Relaxed structures: NaTlS2

In NaTlS2, every S atom was replaced by Se or Te. Each began in the structure of NaTlS2, and the atoms and the lattice relaxed within its symmetry.

NaTlS2 (R-3m), relaxed in BEEF-vdW (VASP):
{"group": "R-3m", "cell": {"a": 3.985, "c": 20.194}, "sites": [["Na", "3a", 0, 0, 0], ["S", "6c", 0, 0, 0.2437], ["Tl", "3b", 0, 0, 0.5]]}

NaTlS2 (R-3m), relaxed in PBEsol+D3 (GPAW):
{"group": "R-3m", "cell": {"a": 3.86, "c": 19.756}, "sites": [["Na", "3a", 0, 0, 0], ["S", "6c", 0, 0, 0.243], ["Tl", "3b", 0, 0, 0.5]]}

NaTlSe2 (R-3m), relaxed in BEEF-vdW (VASP):
{"group": "R-3m", "cell": {"a": 4.181, "c": 21.242}, "sites": [["Na", "3a", 0, 0, 0], ["Se", "6c", 0, 0, 0.2444], ["Tl", "3b", 0, 0, 0.5]]}

NaTlSe2 (R-3m), relaxed in PBEsol+D3 (GPAW):
{"group": "R-3m", "cell": {"a": 4.026, "c": 20.544}, "sites": [["Na", "3a", 0, 0, 0], ["Se", "6c", 0, 0, 0.244], ["Tl", "3b", 0, 0, 0.5]]}

NaTlTe2 (R-3m), relaxed in r2SCAN (VASP):
{"group": "R-3m", "cell": {"a": 4.368, "c": 22.999}, "sites": [["Na", "3a", 0, 0, 0], ["Te", "6c", 0, 0, 0.2441], ["Tl", "3b", 0, 0, 0.5]]}

NaTlTe2 (R-3m), relaxed in PBEsol (Quantum ESPRESSO):
{"group": "R-3m", "cell": {"a": 4.286, "c": 23.137}, "sites": [["Na", "3a", 0, 0, 0], ["Te", "6c", 0, 0, 0.2438], ["Tl", "3b", 0, 0, 0.5]]}

NaTlTe2 (R-3m), relaxed in BEEF-vdW (VASP):
{"group": "R-3m", "cell": {"a": 4.448, "c": 23.357}, "sites": [["Na", "3a", 0, 0, 0], ["Te", "6c", 0, 0, 0.246], ["Tl", "3b", 0, 0, 0.5]]}

NaTlTe2 (R-3m), relaxed in PBEsol+D3 (GPAW):
{"group": "R-3m", "cell": {"a": 4.26, "c": 22.335}, "sites": [["Na", "3a", 0, 0, 0], ["Te", "6c", 0, 0, 0.2455], ["Tl", "3b", 0, 0, 0.5]]}

NaTlSe2 (R-3m), held on the lattice of NaTlS2, relaxed in r2SCAN (VASP):
{"group": "R-3m", "cell": {"a": 3.921, "c": 19.977}, "sites": [["Na", "3a", 0, 0, 0], ["Se", "6c", 0, 0, 0.2473], ["Tl", "3b", 0, 0, 0.5]]}

NaTlSe2 (R-3m), held on the lattice of NaTlS2, relaxed in PBEsol (Quantum ESPRESSO):
{"group": "R-3m", "cell": {"a": 3.895, "c": 19.99}, "sites": [["Na", "3a", 0, 0, 0], ["Se", "6c", 0, 0, 0.247], ["Tl", "3b", 0, 0, 0.5]]}

NaTlSe2 (R-3m), held on the lattice of NaTlS2, relaxed in BEEF-vdW (VASP):
{"group": "R-3m", "cell": {"a": 3.985, "c": 20.192}, "sites": [["Na", "3a", 0, 0, 0], ["Se", "6c", 0, 0, 0.2479], ["Tl", "3b", 0, 0, 0.5]]}

NaTlSe2 (R-3m), held on the lattice of NaTlS2, relaxed in PBEsol+D3 (GPAW):
{"group": "R-3m", "cell": {"a": 3.86, "c": 19.754}, "sites": [["Na", "3a", 0, 0, 0], ["Se", "6c", 0, 0, 0.2477], ["Tl", "3b", 0, 0, 0.5]]}
